Monoclinic In5GaN2As4 from first principles

The starting structure is that of InAs (F-43m), with 1/6 of the In replaced by Ga and 1/3 of the As replaced by N in one ordered arrangement.

How was it computed?
r2SCAN: meta-GGA DFT (VASP), gave the structure
PBEsol: plane-wave DFT (VASP), relaxed for itself
PET-OMAD-S: machine-learned potential, relaxed for itself
GAM: plane-wave DFT (VASP), relaxed for itself

Computing times, on virtual CPUs of a shared Intel Xeon server
Method | k-points | One run
r2SCAN (VASP) | 7×4×7 | 4.4 min on 8 CPUs
PBEsol (VASP) | 7×4×7 | 3.6 min on 4 CPUs
GAM (VASP) | 7×4×7 | 4.8 min on 4 CPUs
HSE06 (VASP) | 4×2×4 | 8.4 min on 16 CPUs
PET-OMAD-S | n/a | under 1 s on 1 CPU
One run is the wall time to compute the 12-atom cell from scratch, at fixed geometry with those k-points, plus any analysis of its bands, orbitals and charges, which differs between methods.

A machine-learned potential finds that this structure, once disturbed, distorts and gains at least 19 meV per atom. GAM is a nonseparable gradient functional of the Minnesota family, made for molecules, including those with transition metals.

Where are the atoms?
The crystal is monoclinic (Cm). Its primitive cell in POSCAR format:
In5GaN2As4
1.0
0 0 -3.9662
-0.0008 -7.0148 0
-9.8362 3.4867 1.9831
N Ga As In
2 1 4 5
Direct
0.3222 0.006 0.6445
0.6818 0.995 0.3636
0.7838 0.0824 0.5677
0.0033 0.019 0.0066
0.501 0.5026 0.0021
0.8249 0.4669 0.6497
0.1694 0.4943 0.3389
0.4365 0.1155 0.8731
0.1445 0.0983 0.289
0.9532 0.6353 0.9064
0.2977 0.6731 0.5954
0.6315 0.6615 0.2631

Ga has 1 As at 2.54 and 3 N at 2.01 to 2.27 Å.

What does the calculation predict?
Method | Formation energy (eV/atom) | Volume per atom (Å³)
r2SCAN | −0.078 | 22.81
PBEsol | 0.048 | 22.50
PET-OMAD-S | 0.041 | 22.58
GAM | 0.219 | 24.93

It has no band gap in r2SCAN.

What is known of its stability?
At 0 K, PET-OMAD-S finds a vibration that is very soft or unstable.